Relaxed structures: Yb2Au3Sn2

One point defect at a time was put into Yb2Au3Sn2: Sn vacancy (13-fold site); Yb vacancy (next to 7 Au, 6 Sn and 1 Yb). The perfect cell has 42 atoms. Its lattice was held, and the atoms relaxed.

Yb2Au3Sn2 (C2/m), relaxed in r2SCAN:
{"group": "C2/m", "cell": {"a": 8.285, "b": 4.784, "c": 16.008, "beta": 99.94}, "sites": [["Au", "4i", 0.0656, 0.5, 0.6965], ["Au", "4i", 0.1428, 0, 0.4291], ["Au", "4i", 0.2012, 0.5, 0.1041], ["Sn", "4i", 0.1264, 0.5, 0.8787], ["Sn", "4i", 0.2089, 0, 0.6262], ["Yb", "2a", 0, 0, 0], ["Yb", "2d", 0, 0.5, 0.5], ["Yb", "4i", 0.0773, 0, 0.2325]]}

Yb2Au3Sn2 (C2/m), relaxed in PBEsol:
{"group": "C2/m", "cell": {"a": 8.236, "b": 4.755, "c": 15.701, "beta": 100.07}, "sites": [["Au", "4i", 0.0656, 0.5, 0.6963], ["Au", "4i", 0.1431, 0, 0.4298], ["Au", "4i", 0.2008, 0.5, 0.103], ["Sn", "4i", 0.1272, 0.5, 0.8811], ["Sn", "4i", 0.2097, 0, 0.6283], ["Yb", "2a", 0, 0, 0], ["Yb", "2d", 0, 0.5, 0.5], ["Yb", "4i", 0.0767, 0, 0.231]]}

A neutral Sn vacancy (13-fold site) in Yb2Au3Sn2 (C2/m), 42-atom cell, relaxed in r2SCAN:
41
Lattice="-7.1754 -4.1427 0 7.1754 -4.1427 0 2.3918 1.3809 15.7675" pbc="T T T"
Au -4.774 -2.763 1.586
Au 0.004 -2.772 1.588
Au 4.782 -2.762 1.588
Sn 0.004 -5.534 1.908
Sn -2.381 -1.381 1.899
Sn 2.39 -1.381 1.908
Yb -2.39 -4.145 3.586
Yb 2.397 -4.149 3.586
Yb 0.004 -0.004 3.736
Au 0.002 -5.47 4.789
Au -2.437 -1.413 4.786
Au 2.444 -1.416 4.789
Sn -4.947 -2.862 5.946
Sn 4.956 -2.864 5.949
Sn 0.003 -2.571 5.949
Au -2.386 -4.148 6.579
Au 2.396 -4.144 6.579
Au 0.004 -0.004 7.48
Yb 0.006 -5.299 7.886
Yb -2.589 -1.501 7.885
Yb 2.595 -1.497 7.886
Au -5.125 -2.965 9.132
Au 5.129 -2.965 9.123
Au 0.003 -2.371 9.123
Sn -2.386 -4.147 9.792
Sn 2.397 -4.145 9.792
Au 0.007 -5.582 10.881
Au -2.34 -1.357 10.878
Au 2.35 -1.355 10.881
Yb 0.004 -2.814 12.071
Yb -4.734 -2.739 12.078
Yb 4.746 -2.741 12.071
Sn 0.004 -5.548 13.802
Sn -2.369 -1.374 13.804
Sn 2.378 -1.374 13.802
Au -2.389 -4.145 14.051
Au 2.396 -4.148 14.051
Au 0.007 -0.002 14.082
Yb -4.771 -2.761 15.747
Yb 0.004 -2.775 15.72
Yb 4.78 -2.761 15.72

A neutral Sn vacancy (13-fold site) in Yb2Au3Sn2 (C2/m), 42-atom cell, relaxed in PBEsol:
41
Lattice="-7.1327 -4.1181 0 7.1327 -4.1181 0 2.3776 1.3727 15.4595" pbc="T T T"
Au 0.005 -2.761 1.525
Au -4.741 -2.743 1.526
Au 4.749 -2.743 1.525
Sn 0.004 -5.509 1.837
Sn -2.359 -1.368 1.815
Sn 2.369 -1.369 1.837
Yb -2.374 -4.118 3.484
Yb 2.385 -4.125 3.484
Yb 0.004 -0.004 3.666
Au 0.002 -5.413 4.699
Au -2.441 -1.415 4.694
Au 2.451 -1.419 4.699
Sn -4.913 -2.843 5.81
Sn 4.922 -2.844 5.812
Sn 0.004 -2.561 5.812
Au -2.373 -4.123 6.449
Au 2.381 -4.12 6.449
Au 0.005 -0.003 7.302
Yb 0.005 -5.269 7.735
Yb -2.571 -1.49 7.731
Yb 2.577 -1.488 7.735
Au 5.098 -2.947 8.943
Au 0.002 -2.356 8.943
Au -5.093 -2.947 8.951
Sn -2.373 -4.122 9.621
Sn 2.382 -4.121 9.621
Au 0.006 -5.568 10.676
Au -2.311 -1.34 10.673
Au 2.319 -1.338 10.676
Yb 0.004 -2.806 11.859
Yb -4.7 -2.72 11.867
Yb 4.71 -2.721 11.859
Sn 0.004 -5.517 13.573
Sn -2.354 -1.365 13.573
Sn 2.362 -1.365 13.573
Au -2.376 -4.12 13.799
Au 2.382 -4.124 13.799
Au 0.007 -0.002 13.862
Yb 0.004 -2.763 15.411
Yb -4.738 -2.742 15.441
Yb 4.747 -2.742 15.411

A neutral Yb vacancy (next to 7 Au, 6 Sn and 1 Yb) in Yb2Au3Sn2 (C2/m), 42-atom cell, relaxed in r2SCAN:
41
Lattice="-7.1754 -4.1427 0 7.1754 -4.1427 0 2.3918 1.3809 15.7675" pbc="T T T"
Yb -2.393 -4.147 0.043
Yb 2.387 -4.142 0.043
Yb 0.002 0.001 0.081
Au 0 -2.861 1.619
Au -4.701 -2.714 1.616
Au 4.698 -2.712 1.619
Sn 0 -5.63 1.989
Sn -2.302 -1.329 1.972
Sn 2.299 -1.328 1.989
Yb -2.39 -4.14 3.701
Yb 2.395 -4.143 3.701
Au 0.002 -5.62 4.769
Au -2.298 -1.327 4.759
Au 2.309 -1.331 4.769
Sn 0.002 -2.907 5.871
Sn -4.648 -2.684 5.875
Sn 4.659 -2.688 5.871
Au 0.007 0.004 5.886
Au -2.388 -4.146 7.002
Au 2.391 -4.137 7.002
Yb -2.116 -1.222 7.846
Yb 0.005 -5.846 7.856
Yb 2.115 -1.216 7.856
Au -0.001 -3.042 8.887
Au -4.535 -2.619 8.902
Au 4.54 -2.623 8.887
Sn -2.39 -4.147 10.014
Sn 2.389 -4.139 10.014
Sn -0.007 -0.004 10.01
Au 0.001 -5.533 10.988
Au -2.389 -1.379 10.986
Au 2.384 -1.375 10.988
Yb -4.798 -2.77 12.12
Yb 4.793 -2.771 12.11
Yb -0.003 -2.749 12.11
Sn -0.002 -5.525 13.881
Sn -2.399 -1.385 13.881
Sn 2.39 -1.381 13.881
Au -2.394 -4.145 14.124
Au 2.389 -4.144 14.124
Au -0.003 -0.002 14.18

A neutral Yb vacancy (next to 7 Au, 6 Sn and 1 Yb) in Yb2Au3Sn2 (C2/m), 42-atom cell, relaxed in PBEsol:
41
Lattice="-7.1327 -4.1181 0 7.1327 -4.1181 0 2.3776 1.3727 15.4595" pbc="T T T"
Yb -2.379 -4.126 0.037
Yb 2.37 -4.116 0.037
Yb 0.004 0.002 0.072
Au 0 -2.838 1.549
Au -4.678 -2.701 1.546
Au 4.675 -2.699 1.549
Sn 0 -5.593 1.908
Sn -2.293 -1.324 1.888
Sn 2.29 -1.322 1.908
Yb -2.374 -4.115 3.605
Yb 2.382 -4.117 3.605
Au 0.004 -5.586 4.68
Au -2.284 -1.319 4.668
Au 2.297 -1.322 4.68
Sn 0.002 -2.894 5.723
Sn -4.615 -2.664 5.727
Sn 4.628 -2.669 5.723
Au 0.008 0.005 5.77
Au -2.373 -4.123 6.895
Au 2.376 -4.112 6.895
Yb 0.005 -5.818 7.698
Yb -2.098 -1.211 7.687
Yb 2.097 -1.205 7.698
Au -0.001 -3.025 8.721
Au -4.506 -2.602 8.735
Au 4.512 -2.606 8.721
Sn -0.008 -0.005 9.834
Sn -2.376 -4.122 9.868
Sn 2.375 -4.114 9.868
Au 0.001 -5.506 10.767
Au -2.372 -1.369 10.766
Au 2.365 -1.364 10.767
Yb -4.766 -2.752 11.909
Yb 4.76 -2.753 11.898
Yb -0.004 -2.737 11.898
Sn -0.003 -5.497 13.649
Sn -2.381 -1.375 13.649
Sn 2.371 -1.372 13.649
Au -2.381 -4.12 13.857
Au 2.374 -4.12 13.857
Au -0.003 -0.002 13.932
